FeNiC2O6 (R-3)

This crystal was built from FeCO3 (R-3c) by replacing 50% of the Fe by Ni in an ordered pattern.

How was it computed?
VASP relaxed the cell in PBEsol, with PBE PAW potentials (C, O, Fe, Ni), a 520 eV cutoff, Gaussian smearing of 0.1 eV. That geometry also served for r2SCAN (our DFT code). A copy was also relaxed with the machine-learned potential CHGNet 0.3.0.

Computing times, on virtual CPUs of a shared Intel Xeon (Granite Rapids) server
Method | k-points | One run
PBEsol (VASP) | 8×8×8 | not given
r2SCAN (our DFT code) | 8×8×8 | 2.7 min on 2 CPUs
CHGNet 0.3.0 | n/a | under 1 s on 1 CPU
One run is the wall time to compute the 10-atom cell from scratch, at fixed geometry with those k-points, plus any analysis of its bands, orbitals and charges, which differs between methods.

PBEsol often misses the gap of magnetic compounds like this one. The formation energy's elemental references include diamond-cubic C. Bulk FeNiC2O6 was computed with parallel spins. At its relaxed geometry under PBEsol, one antiparallel start ends about 40 meV per magnetic atom higher, and no other order was tried.

Where are the atoms?
{"space_group": "R-3 (No. 148, hexagonal axes)", "abc_angstrom": [4.621, 4.621, 14.705], "angles": [90, 90, 120], "sites": [["C", "6c", 0, 0, 0.2509], ["O", "18f", 0.2809, 0.0012, 0.2507], ["Ni", "3a", 0, 0, 0], ["Fe", "3b", 0, 0, 0.5]]}

What does the calculation predict?
Property | Method and value
Formation energy (eV/atom) | PBEsol gives −1.215
Spin moment per atom (μB) | PBEsol gives 0.60, r2SCAN gives 0.60
Volume per atom (Å³) | PBEsol gives 9.06, CHGNet 0.3.0 gives 9.77
Bulk modulus (GPa) | CHGNet 0.3.0 gives 88

It has no band gap in PBEsol, and the states at the Fermi level are mainly Fe d. PBE in our DFT code has no result, as its electronic state failed the program's own checks. The hybrid HSE06 in our DFT code has no result, as its electronic state failed the program's own checks.

What is known of its stability?
At 0 K, CHGNet 0.3.0 finds no imaginary vibration in a supercell of 80 atoms. Its PBEsol energy of mixing from FeCO3 and NiCO3 in the R-3c structure is −11 meV/atom.